Relaxed structures: AlB5As6

One point defect at a time was put into AlB5As6: B vacancy (site 4 of 5); As vacancy (site 4 of 6). The perfect cell has 24 atoms. Its lattice was held, and the atoms relaxed.

AlB5As6 (Pm), relaxed in PBEsol (VASP):
{"group": "Pm", "cell": {"a": 6.074, "b": 3.468, "c": 8.585, "beta": 90.38}, "sites": [["Al", "1b", 0.2197, 0.5, 0.6757], ["As", "1a", 0.0255, 0, 0.7874], ["As", "1a", 0.3929, 0, 0.089], ["As", "1a", 0.7244, 0, 0.4334], ["As", "1b", 0.2248, 0.5, 0.3997], ["As", "1b", 0.5784, 0.5, 0.7703], ["As", "1b", 0.8817, 0.5, 0.1063], ["B", "1a", 0.0478, 0, 0.0284], ["B", "1a", 0.397, 0, 0.3318], ["B", "1a", 0.7222, 0, 0.684], ["B", "1b", 0.5604, 0.5, 0.0121], ["B", "1b", 0.8847, 0.5, 0.3468]]}

A neutral B vacancy (site 4 of 5) in AlB5As6 (Pm), 24-atom cell, relaxed in PBEsol (VASP):
23
Lattice="-6.9358 0 0 3.4679 0.0392 6.0741 0 8.5849 0.0018" pbc="T T T"
As -3.468 1.836 0.14
As 0 1.791 0.215
B -3.468 8.347 0.262
B 0 8.316 0.295
Al -5.185 2.898 1.36
Al -1.751 2.898 1.36
As -5.141 5.26 1.407
As -1.795 5.26 1.407
As -3.468 7.784 2.306
B 0 5.733 2.402
As 0 7.818 2.382
B -1.756 8.475 3.359
B 1.756 8.475 3.359
As -1.755 1.979 3.509
As 1.755 1.979 3.509
B 0 2.742 4.372
As 0 4.892 4.389
B -3.468 2.708 4.457
As -3.468 4.819 4.477
As -1.742 7.696 5.324
As 1.742 7.696 5.324
B -1.74 5.618 5.377
B 1.74 5.618 5.377

A neutral As vacancy (site 4 of 6) in AlB5As6 (Pm), 24-atom cell, spin-polarized, relaxed in PBEsol (VASP):
23
Lattice="-6.9358 0 0 3.4679 0.0392 6.0741 0 8.5849 0.0018" pbc="T T T"
As -6.63 1.798 0.22
As -3.773 1.798 0.22
B -3.506 8.298 0.3
B 0.038 8.298 0.3
Al -1.734 2.644 1.229
Al -5.202 5.006 1.379
As -1.734 5.031 1.366
B -3.431 5.595 2.444
B -0.037 5.595 2.444
As -3.488 7.694 2.382
As 0.02 7.694 2.382
B -1.734 8.365 3.409
B 1.734 8.453 3.391
As -1.734 1.873 3.457
As 1.734 1.96 3.456
B -3.437 2.645 4.38
B -0.031 2.645 4.38
As -3.459 4.791 4.396
As -0.009 4.791 4.396
B -1.734 5.458 5.351
B 1.734 5.581 5.38
As -1.734 7.536 5.386
As 1.734 7.685 5.365
